Relaxed structures: NbReSi

In NbReSi, one Si atom in 9 (6-fold site) was replaced by Al or Ge. All runs used one cell of 27 atoms, in which the atoms and the lattice relaxed.

NbReSi (P31m), relaxed in r2SCAN:
{"group": "P31m", "cell": {"a": 6.829, "c": 3.307}, "sites": [["Nb", "3c", 0, 0.4023, 0.5005], ["Re", "3c", 0, 0.7423, 0.9994], ["Si", "1a", 0, 0, 0.4993], ["Si", "2b", "1/3", "2/3", 0.0006]]}

Al substituting for Si (6-fold site) in NbReSi (P31m), 1 in 9, relaxed in r2SCAN:
{"group": "R3m", "cell": {"a": 11.833, "c": 9.974}, "sites": [["Al", "3a", 0, 0, 0.1668], ["Nb", "9b", 0.0638, 0.5319, 0.4998], ["Nb", "9b", 0.0648, 0.5324, 0.8326], ["Nb", "9b", 0.0652, 0.5326, 0.1668], ["Re", "9b", 0.1708, 0.0854, 0.6673], ["Re", "9b", 0.1735, 0.0867, 0.3386], ["Re", "9b", 0.1735, 0.0868, 0.995], ["Si", "3a", 0, 0, 0.5005], ["Si", "3a", 0, 0, 0.8337], ["Si", "18c", 0.0003, 0.3334, 0.3331]]}

Al substituting for Si (6-fold site) in NbReSi (P31m), 1 in 9, relaxed in PBE:
{"group": "R3m", "cell": {"a": 11.901, "c": 9.99}, "sites": [["Al", "3a", 0, 0, 0.1668], ["Nb", "9b", 0.064, 0.532, 0.4998], ["Nb", "9b", 0.065, 0.5325, 0.8326], ["Nb", "9b", 0.0654, 0.5327, 0.1668], ["Re", "9b", 0.1713, 0.0857, 0.6673], ["Re", "9b", 0.1741, 0.0871, 0.3384], ["Re", "9b", 0.1742, 0.0871, 0.9952], ["Si", "3a", 0, 0, 0.5003], ["Si", "3a", 0, 0, 0.8339], ["Si", "18c", 0.0003, 0.3334, 0.3331]]}

Ge substituting for Si (6-fold site) in NbReSi (P31m), 1 in 9, relaxed in r2SCAN:
{"group": "R3m", "cell": {"a": 11.685, "c": 10.309}, "sites": [["Ge", "3a", 0, 0, 0.1679], ["Nb", "9b", 0.0536, 0.5268, 0.4977], ["Nb", "9b", 0.0634, 0.5317, 0.1679], ["Nb", "9b", 0.0694, 0.5347, 0.8321], ["Re", "9b", 0.168, 0.084, 0.9804], ["Re", "9b", 0.1688, 0.0844, 0.3539], ["Re", "9b", 0.1746, 0.0873, 0.6682], ["Si", "3a", 0, 0, 0.513], ["Si", "3a", 0, 0, 0.8222], ["Si", "18c", 0.0037, 0.3338, 0.9994]]}
